Tetragonal Ti2TaSb from first principles

Ti2TaSb was built from Ti2NbSb (P4/mmm) by replacing Nb by Ta.

How was it computed?
Structure relaxed by r2SCAN in our DFT code. Relaxed separately: PBEsol (our DFT code).

Computing times, on virtual CPUs of a shared AMD EPYC server
Method | k-points | One run
r2SCAN (our DFT code) | 10×10×6 | 31 s on 1 CPU
PBEsol (our DFT code) | 10×10×6 | 16 s on 1 CPU
MS-PBEl (VASP) | 10×10×6 | not given
rSCAN (GPAW) | 10×10×6 | not given
HSE06 (our DFT code) | 8×8×5 | 44 s on 2 CPUs
One run is the wall time to compute the 4-atom cell from scratch, at fixed geometry with those k-points, plus any analysis of its bands, orbitals and charges, which differs between methods.

The plasma energy is the unscreened one, from the bands' slopes on the Fermi surface, which was sampled on a fine grid of its own, and not on the k-mesh. It is not the plasmon's energy, which is shifted by transitions between bands. Among metals that have been measured, Drude fits to optical data mostly come within 10% of such values for simple and noble metals. They are up to about 40% lower for transition metals and their compounds, and lower still for strongly correlated ones. The mean over directions is a root mean square. Spin-orbit coupling can matter with Ta: in tests on metals with 5d elements, it lowered the plasma energy by 5% typically and 17% at most. The resistivity is only the part that phonons cause in a perfect, ordered crystal, by the Boltzmann equation with harmonic phonons and no thermal expansion. In tests, half of 74 compounds measured 1.1 to 2 times r2SCAN's value, or 1.2 to 2.1 times PBEsol's, in part from their defects. A quarter measured more, carbides often several times as much, and a few about a third less than was computed. Spin-orbit coupling is left out, and can matter with Ta: in tests with Ta, W, Re, Ir and Pt, leaving it out put the resistivity 4 to 36% low. The mean over directions is the inverse of the mean conductivity, and is near a polycrystal's value.

Where are the atoms?
data_Ti2TaSb
_symmetry_space_group_name_H-M 'P4/mmm'
_symmetry_Int_Tables_number 123
_cell_length_a 3.463
_cell_length_b 3.463
_cell_length_c 5.992
_cell_angle_alpha 90
_cell_angle_beta 90
_cell_angle_gamma 90
loop_
_atom_site_label
_atom_site_fract_x
_atom_site_fract_y
_atom_site_fract_z
Ti1 0 0 0.246
Ta1 0.5 0.5 0
Sb1 0.5 0.5 0.5

What is known of its stability?
At 0 K, r2SCAN finds no imaginary vibration in a supercell of 128 atoms.

What does the calculation predict?
Method | Formation energy (eV/atom) | Volume per atom (Å³) | Resistivity from phonons at 300 K (mean over directions), in μΩ cm | Drude plasma energy (mean over directions), in eV
r2SCAN | −0.360 | 17.97 | 24.7 | 3.86
PBEsol | −0.368 | 17.52 | 22.7 | 3.86

It has no band gap in r2SCAN, and the states at the Fermi level are mainly Ti d. It has none in HSE06 either. Local-orbital optB88-vdW in the program CP2K disagrees on the formation energy, giving −0.239 eV/atom.